Relaxed structures: Mg2Cd3S4Se

In Mg2Cd3S4Se, one S atom in 20 (site 2 of 4) was replaced by P or Te. All runs used one cell of 50 atoms, in which the atoms and the lattice relaxed.

Mg2Cd3S4Se (Imm2), relaxed in r2SCAN+rVV10:
{"group": "Imm2", "cell": {"a": 4.122, "b": 4.129, "c": 28.949}, "sites": [["Cd", "2a", 0, 0, 0.0043], ["Cd", "2a", 0, 0, 0.198], ["Cd", "2a", 0, 0, 0.7995], ["Mg", "2a", 0, 0, 0.3968], ["Mg", "2a", 0, 0, 0.6012], ["S", "2b", 0, 0.5, 0.0555], ["S", "2b", 0, 0.5, 0.2488], ["S", "2b", 0, 0.5, 0.647], ["S", "2b", 0, 0.5, 0.8507], ["Se", "2b", 0, 0.5, 0.4482]]}

Mg2Cd3S4Se (Imm2), relaxed in r2SCANh:
{"group": "Imm2", "cell": {"a": 4.132, "b": 4.139, "c": 29.045}, "sites": [["Cd", "2a", 0, 0, 0.0043], ["Cd", "2a", 0, 0, 0.1979], ["Cd", "2a", 0, 0, 0.7996], ["Mg", "2a", 0, 0, 0.3968], ["Mg", "2a", 0, 0, 0.6012], ["S", "2b", 0, 0.5, 0.0554], ["S", "2b", 0, 0.5, 0.2488], ["S", "2b", 0, 0.5, 0.647], ["S", "2b", 0, 0.5, 0.8507], ["Se", "2b", 0, 0.5, 0.4483]]}

P substituting for S (site 2 of 4) in Mg2Cd3S4Se (Imm2), 1 in 20, spin-polarized, relaxed in HSE06:
50
Lattice="-4.0805 -8.2727 0 8.2704 -4.1914 0 -2.095 6.2321 14.6547" pbc="T T T"
Cd 0.046 -8.291 0.132
Cd 4.166 -8.321 0.132
Cd 4.146 -4.169 0.098
Cd 0.024 -4.14 0.114
Cd -0.002 -0.007 0.114
S -2.02 -8.296 1.624
S 2.106 -8.306 1.643
S 6.201 -4.193 1.613
S -2.039 -4.124 1.624
S 2.091 -4.145 1.613
Mg -2.029 -6.21 2.92
Mg 2.109 -6.211 2.946
Mg 6.184 -2.128 2.946
Mg -2.052 -2.058 2.97
Mg 2.074 -2.089 2.97
S -4.086 -6.263 4.263
S 0.028 -6.157 4.263
S 4.151 -6.236 4.324
S 0.011 -2.074 4.32
S 4.141 -2.103 4.324
Cd 4.114 -8.388 5.698
Cd 0.097 -8.223 5.698
Cd 4.146 -4.169 5.841
Cd -0.003 -4.131 5.823
Cd 0.025 -0.016 5.823
S -2.116 -4.148 7.274
S 2.062 -4.146 7.313
S -2.04 -0.001 7.313
S 2.138 0.001 7.274
P 2.106 -8.306 7.352
Cd -2.029 -6.21 8.776
Cd 2.014 -6.237 8.811
Cd -2.077 -2.079 8.778
Cd 2.099 -2.068 8.778
Cd -1.992 2.089 8.811
S -0.014 -6.192 10.335
S 0.011 -2.074 10.261
S 4.157 -2.101 10.282
S -4.135 -2.047 10.282
S 0.036 2.044 10.335
Mg 4.146 -4.169 11.628
Mg -4.099 -4.12 11.624
Mg 0.018 -4.117 11.646
Mg 0.004 -0.03 11.646
Mg 4.121 -0.027 11.624
Se -2.084 4.158 13.136
Se 2.086 -4.156 13.153
Se -2.045 -4.119 13.153
Se -2.064 0.008 13.153
Se 2.067 -0.028 13.153

P substituting for S (site 2 of 4) in Mg2Cd3S4Se (Imm2), 1 in 20, spin-polarized, relaxed in PBEsol:
50
Lattice="-4.0479 -8.2116 0 8.2304 -4.1732 0 -2.0912 6.1924 14.501" pbc="T T T"
Cd 4.153 -8.269 0.136
Cd 0.057 -8.235 0.136
Cd 0.032 -4.112 0.119
Cd 4.129 -4.146 0.107
Cd -0.005 -0.008 0.119
S 2.105 -8.252 1.616
S -2.001 -8.24 1.595
S 6.172 -4.169 1.593
S -2.02 -4.091 1.595
S 2.085 -4.123 1.593
Mg -2.011 -6.165 2.893
Mg 2.105 -6.178 2.933
Mg 2.066 -2.075 2.949
Mg 6.152 -2.115 2.933
Mg -2.04 -2.044 2.949
S -4.05 -6.202 4.239
S 0.028 -6.129 4.239
S 4.14 -6.204 4.305
S 0.013 -2.06 4.295
S 4.117 -2.088 4.305
Cd 4.096 -8.337 5.694
Cd 0.113 -8.167 5.694
Cd 0.017 -4.113 5.762
Cd 4.129 -4.146 5.782
Cd 0.01 -0.006 5.762
P 2.105 -8.252 7.24
S -2.07 -4.118 7.199
S 2.062 -4.129 7.238
S -2.035 0.01 7.238
S 2.097 -0.001 7.199
Cd -2.011 -6.165 8.676
Cd 2.012 -6.227 8.687
Cd -2.058 -2.064 8.67
Cd 2.085 -2.056 8.67
Cd -1.985 2.108 8.687
S 0.013 -2.06 10.13
S 4.136 -2.088 10.144
S -4.109 -2.031 10.144
S 0.001 -6.148 10.201
S 0.025 2.029 10.201
Mg -4.072 -4.089 11.491
Mg 0.025 -4.088 11.517
Mg 4.129 -4.146 11.49
Mg 0.002 -0.031 11.517
Mg 4.098 -0.03 11.491
Se -2.028 -4.091 13.022
Se 2.083 -4.13 13.022
Se -2.056 0.01 13.022
Se 2.055 -0.029 13.022
Se -2.078 4.133 13.005

P substituting for S (site 2 of 4) in Mg2Cd3S4Se (Imm2), 1 in 20, spin-polarized, relaxed in r2SCAN:
50
Lattice="-4.0713 -8.2517 0 8.2706 -4.19 0 -2.0996 6.2209 14.63" pbc="T T T"
Cd 0.055 -8.272 0.134
Cd 4.17 -8.309 0.134
Cd 4.148 -4.164 0.099
Cd 0.029 -4.131 0.116
Cd -0.004 -0.007 0.116
S -2.012 -8.278 1.619
S 2.112 -8.29 1.643
S 6.201 -4.189 1.613
S -2.034 -4.112 1.619
S 2.095 -4.139 1.613
Mg -2.023 -6.195 2.914
Mg 2.115 -6.201 2.948
Mg 6.181 -2.128 2.948
Mg -2.051 -2.054 2.968
Mg 2.076 -2.084 2.968
S -4.075 -6.243 4.252
S 4.158 -6.231 4.322
S 0.029 -6.148 4.252
S 0.013 -2.069 4.312
S 4.138 -2.098 4.322
Cd 4.114 -8.381 5.713
Cd 0.111 -8.199 5.713
Cd 4.148 -4.164 5.83
Cd 0.008 -4.127 5.81
Cd 0.018 -0.012 5.81
P 2.112 -8.29 7.315
S -2.099 -4.137 7.262
S 2.067 -4.149 7.303
S -2.041 0.01 7.303
S 2.124 -0.002 7.262
Cd -2.023 -6.195 8.761
Cd 2.011 -6.248 8.786
Cd -2.073 -2.072 8.761
Cd 2.098 -2.067 8.761
Cd -1.985 2.11 8.786
S 0.013 -2.069 10.242
S -0.007 -6.179 10.319
S 4.16 -2.097 10.258
S -4.135 -2.042 10.258
S 0.033 2.041 10.319
Mg 4.148 -4.164 11.602
Mg -4.092 -4.107 11.606
Mg 0.023 -4.108 11.627
Mg 0.003 -0.031 11.627
Mg 4.118 -0.032 11.606
Se -2.039 -4.108 13.128
Se 2.092 -4.149 13.126
Se -2.066 0.01 13.126
Se 2.064 -0.031 13.128
Se -2.087 4.152 13.11

P substituting for S (site 2 of 4) in Mg2Cd3S4Se (Imm2), 1 in 20, spin-polarized, relaxed in r2SCAN+rVV10:
50
Lattice="-4.0516 -8.2122 0 8.2501 -4.1796 0 -2.0993 6.1959 14.5639" pbc="T T T"
Cd 4.165 -8.279 0.137
Cd 0.063 -8.233 0.137
Cd 4.14 -4.15 0.099
Cd 0.035 -4.113 0.118
Cd -0.006 -0.007 0.118
S 2.114 -8.256 1.637
S -1.999 -8.242 1.611
S 6.184 -4.177 1.607
S -2.023 -4.091 1.611
S 2.095 -4.123 1.607
Mg -2.011 -6.167 2.898
Mg 2.118 -6.177 2.939
Mg 6.161 -2.123 2.939
Mg 2.073 -2.077 2.959
Mg -2.044 -2.044 2.959
S -4.057 -6.214 4.228
S 0.035 -6.119 4.228
S 4.153 -6.211 4.309
S 0.015 -2.06 4.292
S 4.127 -2.089 4.309
Cd 4.113 -8.358 5.694
Cd 0.115 -8.154 5.694
Cd 4.14 -4.15 5.807
Cd 0.014 -4.11 5.784
Cd 0.015 -0.01 5.784
S -2.081 -4.117 7.226
S 2.111 -0.003 7.226
P 2.114 -8.256 7.27
S 2.066 -4.139 7.271
S -2.036 0.019 7.271
Cd -2.011 -6.167 8.718
Cd -2.064 -2.061 8.716
Cd 2.093 -2.06 8.716
Cd 2.003 -6.227 8.751
Cd -1.974 2.106 8.751
S 0.015 -2.06 10.191
S 4.152 -2.09 10.204
S -4.122 -2.03 10.204
S -0.006 -6.154 10.275
S 0.035 2.033 10.275
Mg 4.14 -4.15 11.544
Mg -4.076 -4.083 11.555
Mg 0.027 -4.088 11.575
Mg 0.002 -0.033 11.575
Mg 4.105 -0.038 11.555
Se -2.028 -4.086 13.069
Se 2.091 -4.134 13.064
Se -2.062 0.013 13.064
Se 2.057 -0.035 13.069
Se -2.085 4.136 13.05

P substituting for S (site 2 of 4) in Mg2Cd3S4Se (Imm2), 1 in 20, spin-polarized, relaxed in r2SCANh:
50
Lattice="-4.0694 -8.2503 0 8.2537 -4.1828 0 -2.0921 6.2166 14.6151" pbc="T T T"
Cd 0.049 -8.268 0.133
Cd 4.158 -8.301 0.133
Cd 4.138 -4.16 0.096
Cd 0.025 -4.129 0.114
Cd -0.002 -0.007 0.114
S -2.013 -8.276 1.62
S 2.104 -8.285 1.641
S 6.188 -4.185 1.609
S -2.033 -4.111 1.62
S 2.089 -4.135 1.609
Mg -2.023 -6.194 2.911
Mg 2.107 -6.195 2.939
Mg 6.17 -2.125 2.939
Mg -2.047 -2.052 2.964
Mg 2.07 -2.084 2.964
S -4.075 -6.247 4.25
S 4.144 -6.221 4.316
S 0.028 -6.14 4.25
S 0.011 -2.068 4.309
S 4.132 -2.098 4.316
Cd 4.106 -8.37 5.688
Cd 0.102 -8.2 5.688
Cd 4.138 -4.16 5.829
Cd -0.001 -4.122 5.809
Cd 0.024 -0.015 5.809
P 2.104 -8.285 7.322
S -2.109 -4.137 7.254
S 2.058 -4.138 7.295
S -2.035 0.001 7.295
S 2.132 0 7.254
Cd -2.023 -6.193 8.752
Cd 2.008 -6.231 8.78
Cd -2.072 -2.074 8.754
Cd 2.095 -2.062 8.754
Cd -1.985 2.094 8.78
S 0.011 -2.068 10.233
S -0.011 -6.176 10.308
S 4.151 -2.095 10.251
S -4.128 -2.041 10.251
S 0.034 2.039 10.308
Mg 4.138 -4.16 11.595
Mg -4.089 -4.108 11.594
Mg 0.021 -4.106 11.616
Mg 0.002 -0.031 11.616
Mg 4.112 -0.028 11.594
Se -2.038 -4.107 13.116
Se 2.084 -4.145 13.116
Se -2.062 0.009 13.116
Se 2.061 -0.03 13.116
Se -2.081 4.148 13.099

Te substituting for S (site 2 of 4) in Mg2Cd3S4Se (Imm2), 1 in 20, relaxed in HSE06:
50
Lattice="-4.1668 -8.3203 0 8.3335 -4.1601 0 -2.0833 6.2402 14.6191" pbc="T T T"
Cd 0.004 -8.324 0.134
Cd 4.163 -8.316 0.134
Cd 0.002 -4.157 0.117
Cd 4.167 -4.16 0.127
Cd -0.002 -0.003 0.117
S -2.085 -8.334 1.6
S 2.083 -8.32 1.623
S 2.078 -4.174 1.602
S -2.082 -4.146 1.6
S 6.256 -4.147 1.602
Mg -2.083 -6.24 2.895
Mg 2.089 -6.244 2.948
Mg -2.062 -2.062 2.923
Mg 2.062 -2.098 2.923
Mg 6.244 -2.077 2.948
S -4.146 -6.275 4.24
S -0.021 -6.206 4.24
S 4.198 -6.207 4.247
S 4.136 -2.113 4.247
S 0 -2.08 4.283
Cd -3.991 -4.163 5.653
Cd 3.991 0.003 5.653
Cd 0.047 -4.159 5.774
Cd 4.167 -4.16 5.784
Cd -0.047 -0.001 5.774
Te 2.083 -8.32 7.274
S -2.017 -4.179 7.266
S 2.103 -4.094 7.282
S -2.103 -0.066 7.282
S 2.017 0.019 7.266
Cd -2.083 -6.24 8.761
Cd -2.083 -2.126 8.772
Cd 2.083 -2.034 8.772
Cd 2.087 -6.065 8.894
Cd -2.087 1.905 8.894
S -0.034 -6.207 10.304
S -4.131 -2.059 10.312
S 0 -2.08 10.267
S 4.131 -2.101 10.312
S 0.034 2.046 10.304
Mg -4.17 -4.168 11.611
Mg -0.02 -4.137 11.637
Mg 0.02 -0.024 11.637
Mg 4.17 0.008 11.611
Mg 4.167 -4.16 11.666
Se -2.099 -4.157 13.127
Se 2.068 -4.157 13.129
Se -2.068 -0.003 13.129
Se 2.099 -0.004 13.127
Se -2.083 4.16 13.106

Te substituting for S (site 2 of 4) in Mg2Cd3S4Se (Imm2), 1 in 20, relaxed in PBEsol:
50
Lattice="-4.1399 -8.2739 0 8.2796 -4.1369 0 -2.0699 6.2054 14.477" pbc="T T T"
Cd 0.004 -8.278 0.137
Cd 4.135 -8.269 0.137
Cd 0.002 -4.133 0.12
Cd 4.14 -4.137 0.13
Cd -0.002 -0.003 0.12
S -2.072 -8.29 1.577
S 2.07 -8.274 1.6
S 2.065 -4.152 1.58
S -2.068 -4.121 1.577
S 6.215 -4.121 1.58
Mg -2.07 -6.205 2.869
Mg 2.076 -6.209 2.927
Mg 2.046 -2.088 2.9
Mg 6.203 -2.064 2.927
Mg -2.046 -2.049 2.9
S -4.118 -6.242 4.217
S -0.022 -6.169 4.217
S 4.172 -6.17 4.225
S 4.107 -2.103 4.225
S 0 -2.068 4.265
Cd -3.963 -4.14 5.603
Cd 3.963 0.003 5.603
Cd 0.048 -4.137 5.727
Cd 4.14 -4.137 5.737
Cd -0.048 0 5.727
Te 2.07 -8.274 7.203
S -2.004 -4.157 7.194
S 2.09 -4.071 7.21
S -2.09 -0.066 7.21
S 2.004 0.02 7.194
Cd -2.07 -6.205 8.664
Cd -2.07 -2.116 8.675
Cd 2.07 -2.021 8.675
Cd 2.074 -6.029 8.8
Cd -2.074 1.892 8.8
S 0 -2.068 10.142
S -0.036 -6.17 10.183
S 4.102 -2.09 10.192
S -4.102 -2.047 10.192
S 0.036 2.033 10.183
Mg -4.144 -4.146 11.487
Mg -0.022 -4.111 11.517
Mg 4.14 -4.137 11.549
Mg 0.021 -0.026 11.517
Mg 4.144 0.009 11.487
Se -2.088 -4.134 13.009
Se 2.052 -4.134 13.012
Se -2.052 -0.003 13.012
Se 2.088 -0.003 13.009
Se -2.07 4.137 12.988

Te substituting for S (site 2 of 4) in Mg2Cd3S4Se (Imm2), 1 in 20, relaxed in r2SCAN:
50
Lattice="-4.1633 -8.3114 0 8.3264 -4.1556 0 -2.0816 6.2335 14.605" pbc="T T T"
Cd 0.005 -8.315 0.134
Cd 4.158 -8.308 0.134
Cd 0.001 -4.152 0.117
Cd 4.163 -4.156 0.128
Cd -0.001 -0.004 0.117
S -2.083 -8.326 1.6
S 2.082 -8.311 1.623
S 2.076 -4.17 1.601
S -2.081 -4.141 1.6
S 6.251 -4.142 1.601
Mg -2.082 -6.234 2.891
Mg 2.087 -6.236 2.946
Mg -2.06 -2.059 2.92
Mg 2.06 -2.096 2.92
Mg 6.239 -2.075 2.946
S -4.142 -6.269 4.233
S -0.022 -6.198 4.233
S 4.195 -6.199 4.24
S 4.132 -2.112 4.24
S 0 -2.078 4.277
Cd -3.984 -4.159 5.647
Cd 3.984 0.003 5.647
Cd 0.051 -4.155 5.767
Cd 4.163 -4.156 5.778
Cd -0.051 -0.001 5.767
Te 2.082 -8.311 7.266
S -2.011 -4.176 7.258
S 2.103 -4.086 7.275
S -2.103 -0.07 7.275
S 2.011 0.021 7.258
Cd -2.082 -6.234 8.753
Cd -2.081 -2.128 8.765
Cd 2.081 -2.028 8.765
Cd 2.085 -6.055 8.886
Cd -2.085 1.899 8.886
S -0.035 -6.199 10.296
S -4.127 -2.057 10.304
S 0 -2.078 10.259
S 4.127 -2.099 10.304
S 0.035 2.044 10.296
Mg -4.166 -4.164 11.6
Mg -0.02 -4.132 11.628
Mg 0.02 -0.024 11.628
Mg 4.166 0.008 11.6
Mg 4.163 -4.156 11.658
Se -2.098 -4.152 13.113
Se 2.065 -4.153 13.115
Se -2.066 -0.003 13.115
Se 2.098 -0.004 13.113
Se -2.082 4.156 13.09

Te substituting for S (site 2 of 4) in Mg2Cd3S4Se (Imm2), 1 in 20, relaxed in r2SCAN+rVV10:
50
Lattice="-4.1469 -8.2792 0 8.2936 -4.1395 0 -2.0733 6.2093 14.5399" pbc="T T T"
Cd 0.006 -8.283 0.135
Cd 4.141 -8.275 0.135
Cd 0.001 -4.135 0.118
Cd 4.147 -4.14 0.129
Cd -0.001 -0.005 0.118
S -2.074 -8.295 1.593
S 2.073 -8.279 1.618
S 2.067 -4.155 1.595
S -2.073 -4.124 1.593
S 6.226 -4.124 1.595
Mg -2.073 -6.209 2.877
Mg 2.079 -6.213 2.935
Mg -2.051 -2.051 2.907
Mg 2.051 -2.089 2.907
Mg 6.214 -2.066 2.935
S -4.125 -6.245 4.215
S -0.022 -6.173 4.215
S 4.178 -6.174 4.222
S 4.115 -2.105 4.222
S 0 -2.07 4.26
Cd -3.965 -4.142 5.621
Cd 3.965 0.003 5.621
Cd 0.054 -4.14 5.742
Cd -0.054 0 5.742
Cd 4.147 -4.14 5.754
Te 2.073 -8.279 7.233
S -2.001 -4.161 7.224
S 2.096 -4.068 7.243
S -2.096 -0.071 7.243
S 2.001 0.022 7.224
Cd -2.073 -6.209 8.712
Cd -2.074 -2.123 8.725
Cd 2.074 -2.017 8.725
Cd 2.077 -6.029 8.846
Cd -2.077 1.89 8.846
S -0.036 -6.175 10.248
S 0 -2.07 10.21
S 0.035 2.035 10.248
S 4.109 -2.091 10.257
S -4.11 -2.048 10.257
Mg -4.15 -4.148 11.546
Mg 4.15 0.009 11.546
Mg -0.021 -4.115 11.576
Mg 4.147 -4.14 11.606
Mg 0.021 -0.025 11.576
Se -2.073 4.14 13.031
Se -2.091 -4.136 13.054
Se 2.056 -4.137 13.057
Se -2.056 -0.003 13.057
Se 2.091 -0.004 13.054

Te substituting for S (site 2 of 4) in Mg2Cd3S4Se (Imm2), 1 in 20, relaxed in r2SCANh:
50
Lattice="-4.1572 -8.2997 0 8.3142 -4.1498 0 -2.0785 6.2248 14.5871" pbc="T T T"
Cd 0.005 -8.304 0.134
Cd 4.152 -8.296 0.134
Cd 0.001 -4.146 0.116
Cd 4.157 -4.15 0.127
Cd -0.001 -0.004 0.116
S -2.08 -8.314 1.596
S 2.078 -8.3 1.62
S 2.073 -4.164 1.598
S -2.078 -4.135 1.596
S 6.242 -4.136 1.598
Mg -2.079 -6.225 2.887
Mg 2.084 -6.228 2.942
Mg -2.057 -2.056 2.916
Mg 2.057 -2.093 2.916
Mg 6.23 -2.072 2.942
S -4.136 -6.26 4.23
S -0.022 -6.19 4.23
S 4.189 -6.191 4.236
S 4.126 -2.109 4.236
S 0 -2.075 4.273
Cd -3.978 -4.153 5.641
Cd 3.978 0.003 5.641
Cd 0.051 -4.149 5.761
Cd 4.157 -4.15 5.772
Cd -0.051 -0.001 5.761
S -2.009 -4.17 7.249
S 2.008 0.02 7.249
Te 2.078 -8.3 7.257
S 2.1 -4.081 7.266
S -2.1 -0.069 7.266
Cd -2.079 -6.225 8.742
Cd -2.078 -2.125 8.754
Cd 2.078 -2.025 8.754
Cd 2.082 -6.047 8.875
Cd -2.082 1.897 8.875
S 0 -2.075 10.245
S -0.034 -6.191 10.282
S -4.121 -2.054 10.29
S 4.121 -2.096 10.29
S 0.034 2.041 10.282
Mg -4.16 -4.158 11.586
Mg -0.02 -4.126 11.614
Mg 4.157 -4.15 11.643
Mg 0.02 -0.024 11.614
Mg 4.16 0.008 11.586
Se -2.095 -4.146 13.097
Se 2.062 -4.147 13.1
Se -2.063 -0.003 13.1
Se 2.095 -0.004 13.097
Se -2.079 4.15 13.075
